Relaxed structures: Ta2WAl

In Ta2WAl, one Al atom in 8 was replaced by Zn or Ge. All runs used one cell of 32 atoms, in which the atoms and the lattice relaxed.

Ta2WAl (P4/mmm), relaxed in vdW-DF3-opt1 (Quantum ESPRESSO):
{"group": "P4/mmm", "cell": {"a": 3.321, "c": 6.022}, "sites": [["Al", "1d", 0.5, 0.5, 0.5], ["Ta", "2g", 0, 0, 0.2464], ["W", "1c", 0.5, 0.5, 0]]}

Zn substituting for Al in Ta2WAl (P4/mmm), 1 in 8, relaxed in r2SCAN (our DFT code):
{"group": "I4/mmm", "cell": {"a": 9.41, "c": 12.093}, "sites": [["Al", "2b", 0, 0, 0.5], ["Al", "4c", 0, 0.5, 0], ["Al", "8h", 0.25, 0.25, 0.5], ["Ta", "16n", 0, 0.2483, 0.1263], ["Ta", "16n", 0, 0.25, 0.3733], ["W", "4d", 0, 0.5, 0.25], ["W", "4e", 0, 0, 0.2512], ["W", "8f", 0.25, 0.25, 0.25], ["Zn", "2a", 0, 0, 0]]}

Zn substituting for Al in Ta2WAl (P4/mmm), 1 in 8, relaxed in PBEsol (our DFT code):
{"group": "I4/mmm", "cell": {"a": 9.351, "c": 12.067}, "sites": [["Al", "2b", 0, 0, 0.5], ["Al", "4c", 0, 0.5, 0], ["Al", "8h", 0.2498, 0.2498, 0.5], ["Ta", "16n", 0, 0.2482, 0.1265], ["Ta", "16n", 0, 0.2501, 0.3729], ["W", "4d", 0, 0.5, 0.25], ["W", "4e", 0, 0, 0.2509], ["W", "8f", 0.25, 0.25, 0.25], ["Zn", "2a", 0, 0, 0]]}

Zn substituting for Al in Ta2WAl (P4/mmm), 1 in 8, relaxed in vdW-DF3-opt1 (Quantum ESPRESSO):
{"group": "I4/mmm", "cell": {"a": 9.374, "c": 12.048}, "sites": [["Al", "2b", 0, 0, 0.5], ["Al", "4c", 0, 0.5, 0], ["Al", "8h", 0.2499, 0.2499, 0.5], ["Ta", "16n", 0, 0.2482, 0.1262], ["Ta", "16n", 0, 0.2501, 0.3733], ["W", "4d", 0, 0.5, 0.25], ["W", "4e", 0, 0, 0.251], ["W", "8f", 0.25, 0.25, 0.25], ["Zn", "2a", 0, 0, 0]]}

Zn substituting for Al in Ta2WAl (P4/mmm), 1 in 8, relaxed in r2SCAN+SOC (our DFT code):
{"group": "I4/mmm", "cell": {"a": 9.403, "c": 12.099}, "sites": [["Al", "2b", 0, 0, 0.5], ["Al", "4c", 0, 0.5, 0], ["Al", "8h", 0.2499, 0.2499, 0.5], ["Ta", "16n", 0, 0.2482, 0.1262], ["Ta", "16n", 0, 0.25, 0.3734], ["W", "4d", 0, 0.5, 0.25], ["W", "4e", 0, 0, 0.2511], ["W", "8f", 0.25, 0.25, 0.25], ["Zn", "2a", 0, 0, 0]]}

Zn substituting for Al in Ta2WAl (P4/mmm), 1 in 8, relaxed in HSE06 (our DFT code):
{"group": "I4/mmm", "cell": {"a": 9.413, "c": 12.076}, "sites": [["Al", "2b", 0, 0, 0.5], ["Al", "4c", 0, 0.5, 0], ["Al", "8h", 0.2497, 0.2497, 0], ["Ta", "16n", 0, 0.2484, 0.1267], ["Ta", "16n", 0, 0.2498, 0.3734], ["W", "4d", 0, 0.5, 0.25], ["W", "4e", 0, 0, 0.2516], ["W", "8f", 0.25, 0.25, 0.25], ["Zn", "2a", 0, 0, 0]]}

Ge substituting for Al in Ta2WAl (P4/mmm), 1 in 8, relaxed in r2SCAN (our DFT code):
{"group": "I4/mmm", "cell": {"a": 9.453, "c": 11.999}, "sites": [["Al", "2b", 0, 0, 0.5], ["Al", "4c", 0, 0.5, 0], ["Al", "8h", 0.2467, 0.2467, 0.5], ["Ge", "2a", 0, 0, 0], ["Ta", "16n", 0, 0.2491, 0.1248], ["Ta", "16n", 0, 0.2501, 0.3726], ["W", "4d", 0, 0.5, 0.25], ["W", "4e", 0, 0, 0.2493], ["W", "8f", 0.25, 0.25, 0.25]]}

Ge substituting for Al in Ta2WAl (P4/mmm), 1 in 8, relaxed in PBEsol (our DFT code):
{"group": "I4/mmm", "cell": {"a": 9.392, "c": 11.978}, "sites": [["Al", "2b", 0, 0, 0.5], ["Al", "4c", 0, 0.5, 0], ["Al", "8h", 0.2468, 0.2468, 0.5], ["Ge", "2a", 0, 0, 0], ["Ta", "16n", 0, 0.2489, 0.1251], ["Ta", "16n", 0, 0.2501, 0.3722], ["W", "4d", 0, 0.5, 0.25], ["W", "4e", 0, 0, 0.2494], ["W", "8f", 0.25, 0.25, 0.25]]}

Ge substituting for Al in Ta2WAl (P4/mmm), 1 in 8, relaxed in vdW-DF3-opt1 (Quantum ESPRESSO):
{"group": "I4/mmm", "cell": {"a": 9.415, "c": 11.965}, "sites": [["Al", "2b", 0, 0, 0.5], ["Al", "4c", 0, 0.5, 0], ["Al", "8h", 0.2468, 0.2468, 0.5], ["Ge", "2a", 0, 0, 0], ["Ta", "16n", 0, 0.2489, 0.1248], ["Ta", "16n", 0, 0.2501, 0.3726], ["W", "4d", 0, 0.5, 0.25], ["W", "4e", 0, 0, 0.2496], ["W", "8f", 0.25, 0.25, 0.25]]}

Ge substituting for Al in Ta2WAl (P4/mmm), 1 in 8, relaxed in r2SCAN+SOC (our DFT code):
{"group": "I4/mmm", "cell": {"a": 9.447, "c": 12.006}, "sites": [["Al", "2b", 0, 0, 0.5], ["Al", "4c", 0, 0.5, 0], ["Al", "8h", 0.2467, 0.2467, 0.5], ["Ge", "2a", 0, 0, 0], ["Ta", "16n", 0, 0.249, 0.1248], ["Ta", "16n", 0, 0.2501, 0.3726], ["W", "4d", 0, 0.5, 0.25], ["W", "4e", 0, 0, 0.2493], ["W", "8f", 0.25, 0.25, 0.25]]}

Ge substituting for Al in Ta2WAl (P4/mmm), 1 in 8, relaxed in HSE06 (our DFT code):
{"group": "I4/mmm", "cell": {"a": 9.462, "c": 11.967}, "sites": [["Al", "2b", 0, 0, 0.5], ["Al", "4c", 0, 0.5, 0], ["Al", "8h", 0.2467, 0.2467, 0.5], ["Ge", "2a", 0, 0, 0], ["Ta", "16n", 0, 0.2491, 0.1252], ["Ta", "16n", 0, 0.25, 0.3723], ["W", "4d", 0, 0.5, 0.25], ["W", "4e", 0, 0, 0.2492], ["W", "8f", 0.25, 0.25, 0.25]]}
